Computed properties of W3Ti5Si6Ge2 (Pmm2)

The starting structure is that of TiSi (Pmm2), with 1/4 of the Si replaced by Ge and 3/8 of the Ti replaced by W in one ordered arrangement.

How was it computed?
The geometry is from r2SCAN (VASP, 500 eV cutoff) under symmetry constraints. Single-point runs followed with optB86b-vdW (VASP). Values from PBEsol (Quantum ESPRESSO) and the machine-learned potential PET-OMAD-S follow a separate relaxation.

Computing times, on virtual CPUs of a shared server
Method | k-points | One run
r2SCAN (VASP) | 10×4×3 | not given
r2SCAN (GPAW) | 10×4×3 | 29 min on 8 CPUs
PBEsol (Quantum ESPRESSO) | 10×4×3 | not given
optB86b-vdW (VASP) | 10×4×3 | not given
PET-OMAD-S | n/a | under 1 s on 1 CPU
One run is the wall time to compute the 16-atom cell from scratch, at fixed geometry with those k-points, plus any analysis of its bands, orbitals and charges, which differs between methods.

The density of states is a broadened average over interpolated bands, and can be 20% or more from the value at the Fermi level itself. The k-mesh alone can make changes of about 3% in the density of states, so its trend here is hardly resolved.

Where are the atoms?
The crystal is orthorhombic (Pmm2). Its primitive cell in POSCAR format:
W3Ti5Si6Ge2
1.0
3.1059 0 0
0 7.9583 0
0 0 9.7141
Si Ti Ge W
6 5 2 3
Direct
0 0.7447 0.3167
0 0.2553 0.3167
0 0.7466 0.8025
0 0.2534 0.8025
0.5 0.2421 0.5656
0.5 0.7579 0.5656
0.5 0 0.2453
0 0 0.9858
0 0.5 0.4955
0.5 0.5 0.7362
0.5 0 0.7396
0.5 0.2527 0.0596
0.5 0.7473 0.0596
0 0.5 0.9849
0.5 0.5 0.2432
0 0 0.4864

What is known of its stability?
At 0 K, PET-OMAD-S finds no imaginary vibration in a supercell of 64 atoms.

What does the calculation predict?
Property | Method and value
Formation energy (eV/atom) | PBEsol gives −0.380, PET-OMAD-S gives −0.374
Bulk modulus (GPa) | PET-OMAD-S gives 165
Density of states within 0.4 eV of E_F (states/eV per atom) | r2SCAN gives 0.45, PBEsol gives 0.49, optB86b-vdW gives 0.52